Relaxed structures: Ru

Films of Ru with (111) faces were cut to different thicknesses. Each has the bulk's composition, and bare surfaces. The in-plane lattice was held at the bulk's, and all atoms relaxed.

The (111) surface of Ru (Fm-3m), 13.0 Å film, relaxed in PBEsol (VASP):
6
Lattice="2.6647 0 0 -1.3324 2.3077 0 0 0 23.8736" pbc="T T F"
Ru 0 1.538 6.581
Ru 1.332 0.769 8.658
Ru 0 0 10.842
Ru 0 1.538 13.031
Ru 1.332 0.769 15.216
Ru 0 0 17.292
